Relaxed structures: In2GaAlP4

One point defect at a time was put into In2GaAlP4: P vacancy (next to 1 Ga and 3 In); P-on-Ga antisite. The perfect cell has 32 atoms. Its lattice was held, and the atoms relaxed.

A neutral P vacancy (next to 1 Ga and 3 In) in In2GaAlP4 (R3m), 32-atom cell, spin-polarized, relaxed in PBE (VASP):
{"group": "R3m", "cell": {"a": 8.101, "c": 39.792}, "sites": [["Al", "3a", 0, 0, 0.7518], ["Al", "9b", 0.1668, 0.3337, 0.0833], ["Ga", "3a", 0, 0, 0.2551], ["Ga", "9b", 0.1684, 0.3369, 0.5817], ["In", "3a", 0, 0, 0.5006], ["In", "3a", 0, 0, 0.9996], ["In", "9b", 0.1672, 0.3344, 0.333], ["In", "9b", 0.185, 0.37, 0.8343], ["P", "3a", 0, 0, 0.435], ["P", "3a", 0, 0, 0.6912], ["P", "3a", 0, 0, 0.9349], ["P", "9b", 0.1668, 0.3336, 0.0235], ["P", "9b", 0.1681, 0.3363, 0.7684], ["P", "9b", 0.1689, 0.3377, 0.2675], ["P", "9b", 0.17, 0.34, 0.5222]]}

A neutral P-on-Ga antisite in In2GaAlP4 (R3m), 32-atom cell, spin-polarized, relaxed in PBE (VASP):
{"group": "R3m", "cell": {"a": 8.101, "c": 39.792}, "sites": [["Al", "3a", 0, 0, 0.7507], ["Al", "9b", 0.0004, 0.5002, 0.7498], ["Ga", "9b", 0.0004, 0.5002, 0.2496], ["In", "3a", 0, 0, 0.4987], ["In", "3a", 0, 0, 0.9992], ["In", "9b", 0.1669, 0.3338, 0.8338], ["In", "9b", 0.167, 0.334, 0.3327], ["P", "3a", 0, 0, 0.1943], ["P", "3a", 0, 0, 0.2514], ["P", "3a", 0, 0, 0.434], ["P", "3a", 0, 0, 0.6909], ["P", "3a", 0, 0, 0.9345], ["P", "9b", 0.0002, 0.5001, 0.6901], ["P", "9b", 0.0019, 0.501, 0.19], ["P", "9b", 0.1677, 0.3354, 0.7685], ["P", "9b", 0.1694, 0.3388, 0.2676]]}
